Relaxed structures: Nb3Mo4

Films of Nb3Mo4 with (001) faces were cut to different thicknesses. Each has the bulk's composition, and bare surfaces. Indices refer to the conventional cell of the ordered crystal (C2/m). On the cubic axes of the simpler crystal in which Nb and Mo aren't told apart, (001) is of the type {310}. The in-plane lattice was held at the bulk's, and all atoms relaxed.

Nb3Mo4 (C2/m), relaxed in PBE (Quantum ESPRESSO):
{"group": "C2/m", "cell": {"a": 10.228, "b": 3.208, "c": 7.178, "beta": 97.87}, "sites": [["Mo", "4i", 0.0744, 0.5, 0.7171], ["Mo", "4i", 0.2185, 0.5, 0.1416], ["Nb", "2a", 0, 0, 0], ["Nb", "4i", 0.1397, 0, 0.4262]]}

The (001) surface of Nb3Mo4 (C2/m), 7.1 Å film, relaxed in PBE (Quantum ESPRESSO):
7
Lattice="3.2081 0 0 -1.604 5.1141 0 0 0 19.0567" pbc="T T F"
Nb 0 2.056 6.676
Mo 1.604 0.013 7.537
Mo 1.604 3.076 8.466
Nb 0 0.969 9.528
Mo 0 3.977 10.591
Mo 1.604 1.926 11.519
Nb 1.604 4.997 12.381

The (001) surface of Nb3Mo4 (C2/m), 14.2 Å film, relaxed in PBE (Quantum ESPRESSO):
14
Lattice="3.2081 0 0 -1.604 5.1141 0 0 0 26.1618" pbc="T T F"
Nb 0 1.948 6.659
Mo 0 5.113 7.531
Mo 1.604 3.044 8.496
Nb 0 0.949 9.532
Mo 0 3.968 10.541
Mo 1.604 1.999 11.545
Nb 1.604 5.067 12.56
Nb 0 2.955 13.602
Mo 1.604 0.909 14.617
Mo 1.604 4.054 15.621
Nb 0 1.959 16.63
Mo 0 4.979 17.665
Mo 1.604 2.909 18.631
Nb 0 0.96 19.503

The (001) surface of Nb3Mo4 (C2/m), 21.3 Å film, relaxed in PBE (Quantum ESPRESSO):
21
Lattice="3.2081 0 0 -1.604 5.1141 0 0 0 33.267" pbc="T T F"
Nb 0 1.939 6.661
Mo 0 5.104 7.535
Mo 1.604 3.036 8.49
Nb 0 0.94 9.535
Mo 0 3.955 10.545
Mo 1.604 1.986 11.54
Nb 1.604 5.049 12.561
Nb 0 2.938 13.604
Mo 1.604 0.894 14.615
Mo 1.604 4.031 15.634
Nb 0 1.939 16.633
Mo 0 4.96 17.633
Mo 1.604 2.983 18.652
Nb 0 0.94 19.663
Nb 0 3.942 20.706
Mo 1.604 1.891 21.727
Mo 1.604 5.036 22.722
Nb 0 2.937 23.732
Mo 1.604 0.842 24.777
Mo 1.604 3.887 25.732
Nb 0 1.938 26.606
